Crystal record: LiClF2 (R-3m)

LiClF2 was modelled from KClF2 (R-3m) by replacing K by Li.

The geometry is from r2SCAN (our DFT code, 500 eV cutoff) under symmetry constraints. Single-point runs followed with the hybrid HSE06 (our DFT code). Values from PBEsol (our DFT code) follow a separate relaxation.

Computing times, on virtual CPUs of a shared AMD EPYC server
Method | k-points | One run
r2SCAN (our DFT code) | 9×9×9 | 22 s on 1 CPU
PBEsol (our DFT code) | 9×9×9 | 14 s on 1 CPU
rSCAN (GPAW) | 9×9×9 | not given
TASK (VASP) | 9×9×9 | not given
DD-RSH-CAM (VASP) | 5×5×5 | not given
HSE06 (our DFT code) | 5×5×5 | 19 s on 1 CPU
RPA@r2SCAN (VASP) | n/a | not given
HSE06+BSE (VASP) | 10×10×10 | not given
One run is the wall time to compute the 4-atom cell from scratch, at fixed geometry with those k-points, plus any analysis of its bands, orbitals and charges, which differs between methods. One run of DD-RSH-CAM (VASP) leaves out the run for its permittivity. The time of a method with +BSE in its name includes its semilocal bands and screening, but not the run whose gap it borrows. The RPA's time for a cell covers about twenty starts of its program, on the primitive cell and several k-meshes, which count as one run.

The cell's proportions changed by 28% as it relaxed.

Property | r2SCAN | HSE06 | PBEsol
Band gap (eV) | 1.97 | 3.39 | 1.56
Formation energy (eV/atom) | −1.721 | n/a | −1.654
Volume per atom (Å³) | 13.46 | n/a | 13.47
Mean static permittivity | 21.5 | n/a | 17.5
Harmonic-mean electron mass (m_e) | 0.947 | n/a | 0.926
Long-wavelength refractive index | 1.60 | n/a | 1.63

In r2SCAN the gap is indirect; the valence edge is mainly Cl p; the conduction edge is mainly Cl p and F p. In VASP, PBEsol gives a mean static permittivity of 16.0 (while in our DFT code it gives 17.5). The hybrid DD-RSH-CAM in the program VASP disagrees on the band gap, giving 6.30 eV. TASK in the program VASP disagrees on the harmonic-mean electron mass, giving 1.344 m_e. The machine-learned potential SevenNet-l3i5 has no result, as it relaxes the crystal to another structure. Excitons were added by the Bethe-Salpeter equation (HSE06+BSE, in VASP), on r2SCAN bands moved rigidly to the gap of HSE06. In tests, such excitons' binding energies lay 10 to 90% above those of published calculations. The ions are held still. In a polar crystal their screening weakens the real binding, at times severalfold if it is well under 1 eV. In HSE06+BSE, the lowest direct exciton's binding energy is 2.84 eV. The binding energy counts from the smallest direct gap, and that exciton is dark or weak. The cohesive energies that follow leave out zero-point motion and spin-orbit coupling. Auxiliary-field quantum Monte Carlo (AFQMC, in our DFT code with VASP) gives a cohesive energy of 2.87 ± 0.05 eV/atom at the r2SCAN geometry, while PBEsol gives 3.15, r2SCAN gives 2.87, Hartree-Fock gives 1.47 and the RPA on Hartree-Fock's orbitals gives 2.52.

At 0 K, r2SCAN finds no imaginary vibration at the zone centre, though PBEsol finds it unstable against strain. The RPA's numerical error is about 5 meV per atom in a crystal with a clear gap and 15 in one without, or at times three times that, so it doesn't resolve smaller differences. In RPA@r2SCAN (VASP), at the r2SCAN geometry, this crystal's formation energy from the elements is −1.670 eV/atom.

The crystal is trigonal (R-3m). Its primitive cell in fractional coordinates:
a, b, c = 3.323, 3.323, 5.947 Å; α, β, γ = 106.22°, 106.22°, 60°
F 0.388 0.388 0.1639
F 0.612 0.612 0.8361
Cl 0.5 0.5 0.5
Li 0 0 0

Li has 6 F at 2.13 Å.